Relaxed structures: HfSe2

A uniaxial stress strained HfSe2 along [11-20]. Positive strain is tensile. The atoms and the rest of the lattice relaxed, so that the only stress is the imposed one.

HfSe2 (P-3m1), -0.5% uniaxial strain along [11-20], relaxed in PBE+D3(BJ) (GPAW):
{"group": "C2/m", "cell": {"a": 6.442, "b": 3.697, "c": 6.071, "beta": 90.1}, "sites": [["Hf", "2a", 0, 0, 0], ["Se", "4i", 0.1667, 0.5, 0.7379]]}

HfSe2 (P-3m1), -1% uniaxial strain along [11-20], relaxed in PBE+D3(BJ) (GPAW):
{"group": "C2/m", "cell": {"a": 6.448, "b": 3.679, "c": 6.076, "beta": 90.2}, "sites": [["Hf", "2a", 0, 0, 0], ["Se", "4i", 0.1668, 0.5, 0.7376]]}

HfSe2 (P-3m1), -1.5% uniaxial strain along [11-20], relaxed in PBE+D3(BJ) (GPAW):
{"group": "C2/m", "cell": {"a": 6.454, "b": 3.66, "c": 6.08, "beta": 90.3}, "sites": [["Hf", "2a", 0, 0, 0], ["Se", "4i", 0.1669, 0.5, 0.7372]]}

HfSe2 (P-3m1), -1.5% uniaxial strain along [11-20], other dimensions held, relaxed in PBE+D3(BJ) (GPAW):
{"group": "C2/m", "cell": {"a": 6.436, "b": 3.66, "c": 6.066, "beta": 90.0}, "sites": [["Hf", "2a", 0, 0, 0], ["Se", "4i", 0.1679, 0.5, 0.7364]]}
